Relaxed structures: SrCuO2

Films of SrCuO2 with (001) faces were cut to different thicknesses. Each has the bulk's composition, and bare surfaces. The in-plane lattice was held at the bulk's, and all atoms relaxed.

SrCuO2 (Cmcm), relaxed in PBE (Quantum ESPRESSO):
{"group": "Cmcm", "cell": {"a": 3.646, "b": 16.225, "c": 3.986}, "sites": [["Cu", "4c", 0, 0.0623, 0.25], ["O", "4c", 0, 0.0553, 0.75], ["O", "4c", 0, 0.1798, 0.25], ["Sr", "4c", 0, 0.3327, 0.25]]}

The (001) surface of SrCuO2 (Cmcm), 4.0 Å film, relaxed in PBE (Quantum ESPRESSO):
8
Lattice="8.3143 0.0003 0 -0.7992 3.5565 0 0 0 14.9913" pbc="T T F"
O 0.811 0.182 6.307
Sr 2.255 2.375 6.595
Cu 6.578 3.346 6.685
O 4.739 2.933 6.795
O 2.776 0.624 8.197
Cu 0.937 0.211 8.306
Sr 5.26 1.182 8.396
O 6.704 3.375 8.684

The (001) surface of SrCuO2 (Cmcm), 6.0 Å film, relaxed in PBE (Quantum ESPRESSO):
12
Lattice="8.3143 0.0003 0 -0.7992 3.5565 0 0 0 16.9826" pbc="T T F"
O 0.886 0.199 6.54
Cu 6.499 3.329 6.487
Sr 2.266 2.377 6.61
O 4.675 2.919 6.635
Cu 0.948 0.213 8.491
O 2.811 0.632 8.491
Sr 5.321 1.196 8.491
O 6.656 3.364 8.491
O 4.675 2.919 10.347
O 0.886 0.199 10.443
Sr 2.266 2.377 10.372
Cu 6.499 3.329 10.495

The (001) surface of SrCuO2 (Cmcm), 8.0 Å film, relaxed in PBE (Quantum ESPRESSO):
16
Lattice="8.3143 0.0003 0 -0.7992 3.5565 0 0 0 18.9739" pbc="T T F"
Cu 6.456 3.319 6.425
O 0.794 0.178 6.505
Sr 2.202 2.363 6.589
O 4.641 2.911 6.673
Cu 0.917 0.206 8.417
O 2.769 0.622 8.353
Sr 5.274 1.185 8.362
O 6.617 3.355 8.668
O 0.898 0.202 10.306
Sr 2.241 2.372 10.612
O 4.746 2.935 10.621
Cu 6.598 3.351 10.557
O 2.874 0.646 12.301
Sr 5.313 1.194 12.385
Cu 1.059 0.238 12.549
O 6.721 3.378 12.469
